Relaxed structures: Co5GaAl4

In Co5GaAl4, every Co atom was replaced by Mn, Cu or Ir. Each began in the structure of Co5GaAl4, and the atoms and the lattice relaxed within its symmetry.

Co5GaAl4 (P4/mmm), relaxed in SOGGA (VASP):
{"group": "P4/mmm", "cell": {"a": 2.824, "c": 14.091}, "sites": [["Al", "2h", 0.5, 0.5, 0.0999], ["Al", "2h", 0.5, 0.5, 0.2994], ["Co", "1a", 0, 0, 0], ["Co", "2g", 0, 0, 0.1999], ["Co", "2g", 0, 0, 0.4002], ["Ga", "1d", 0.5, 0.5, 0.5]]}

Co5GaAl4 (P4/mmm), relaxed in HSE06 (our DFT code):
{"group": "P4/mmm", "cell": {"a": 2.816, "c": 14.076}, "sites": [["Al", "2h", 0.5, 0.5, 0.0997], ["Al", "2h", 0.5, 0.5, 0.2988], ["Co", "1a", 0, 0, 0], ["Co", "2g", 0, 0, 0.1994], ["Co", "2g", 0, 0, 0.3987], ["Ga", "1d", 0.5, 0.5, 0.5]]}

Mn5GaAl4 (P4/mmm), spin-polarized, unstable to distortion according to a learned potential, relaxed in PBEsol (our DFT code):
{"group": "P4/mmm", "cell": {"a": 2.948, "c": 14.218}, "sites": [["Al", "2h", 0.5, 0.5, 0.1002], ["Al", "2h", 0.5, 0.5, 0.3004], ["Ga", "1d", 0.5, 0.5, 0.5], ["Mn", "1a", 0, 0, 0], ["Mn", "2g", 0, 0, 0.2001], ["Mn", "2g", 0, 0, 0.4028]]}

Cu5GaAl4 (P4/mmm), unstable to distortion according to a learned potential, relaxed in PBEsol (our DFT code):
{"group": "P4/mmm", "cell": {"a": 3.112, "c": 13.524}, "sites": [["Al", "2h", 0.5, 0.5, 0.1001], ["Al", "2h", 0.5, 0.5, 0.3008], ["Cu", "1a", 0, 0, 0], ["Cu", "2g", 0, 0, 0.2009], ["Cu", "2g", 0, 0, 0.3983], ["Ga", "1d", 0.5, 0.5, 0.5]]}

Cu5GaAl4 (P4/mmm), unstable to distortion according to a learned potential, relaxed in SOGGA (VASP):
{"group": "P4/mmm", "cell": {"a": 3.087, "c": 13.635}, "sites": [["Al", "2h", 0.5, 0.5, 0.1001], ["Al", "2h", 0.5, 0.5, 0.3009], ["Cu", "1a", 0, 0, 0], ["Cu", "2g", 0, 0, 0.2011], ["Cu", "2g", 0, 0, 0.399], ["Ga", "1d", 0.5, 0.5, 0.5]]}

Ir5GaAl4 (P4/mmm), relaxed in PBEsol (our DFT code):
{"group": "P4/mmm", "cell": {"a": 2.999, "c": 14.938}, "sites": [["Al", "2h", 0.5, 0.5, 0.0997], ["Al", "2h", 0.5, 0.5, 0.2988], ["Ga", "1d", 0.5, 0.5, 0.5], ["Ir", "1a", 0, 0, 0], ["Ir", "2g", 0, 0, 0.1993], ["Ir", "2g", 0, 0, 0.3986]]}

Ir5GaAl4 (P4/mmm), relaxed in SOGGA (VASP):
{"group": "P4/mmm", "cell": {"a": 2.993, "c": 14.904}, "sites": [["Al", "2h", 0.5, 0.5, 0.0997], ["Al", "2h", 0.5, 0.5, 0.2989], ["Ga", "1d", 0.5, 0.5, 0.5], ["Ir", "1a", 0, 0, 0], ["Ir", "2g", 0, 0, 0.1994], ["Ir", "2g", 0, 0, 0.3989]]}

Ir5GaAl4 (P4/mmm), relaxed in HSE06 (our DFT code):
{"group": "P4/mmm", "cell": {"a": 2.992, "c": 14.965}, "sites": [["Al", "2h", 0.5, 0.5, 0.0997], ["Al", "2h", 0.5, 0.5, 0.2987], ["Ga", "1d", 0.5, 0.5, 0.5], ["Ir", "1a", 0, 0, 0], ["Ir", "2g", 0, 0, 0.1992], ["Ir", "2g", 0, 0, 0.3982]]}

Ir5GaAl4 (P4/mmm), held on the lattice of Co5GaAl4, relaxed in r2SCAN (our DFT code):
{"group": "P4/mmm", "cell": {"a": 2.829, "c": 14.125}, "sites": [["Al", "2h", 0.5, 0.5, 0.0996], ["Al", "2h", 0.5, 0.5, 0.2987], ["Ga", "1d", 0.5, 0.5, 0.5], ["Ir", "1a", 0, 0, 0], ["Ir", "2g", 0, 0, 0.1991], ["Ir", "2g", 0, 0, 0.3981]]}

Ir5GaAl4 (P4/mmm), held on the lattice of Co5GaAl4, relaxed in PBEsol (our DFT code):
{"group": "P4/mmm", "cell": {"a": 2.828, "c": 14.111}, "sites": [["Al", "2h", 0.5, 0.5, 0.0996], ["Al", "2h", 0.5, 0.5, 0.2987], ["Ga", "1d", 0.5, 0.5, 0.5], ["Ir", "1a", 0, 0, 0], ["Ir", "2g", 0, 0, 0.1992], ["Ir", "2g", 0, 0, 0.3982]]}

Ir5GaAl4 (P4/mmm), held on the lattice of Co5GaAl4, relaxed in SOGGA (VASP):
{"group": "P4/mmm", "cell": {"a": 2.823, "c": 14.092}, "sites": [["Al", "2h", 0.5, 0.5, 0.0996], ["Al", "2h", 0.5, 0.5, 0.2987], ["Ga", "1d", 0.5, 0.5, 0.5], ["Ir", "1a", 0, 0, 0], ["Ir", "2g", 0, 0, 0.1992], ["Ir", "2g", 0, 0, 0.3983]]}
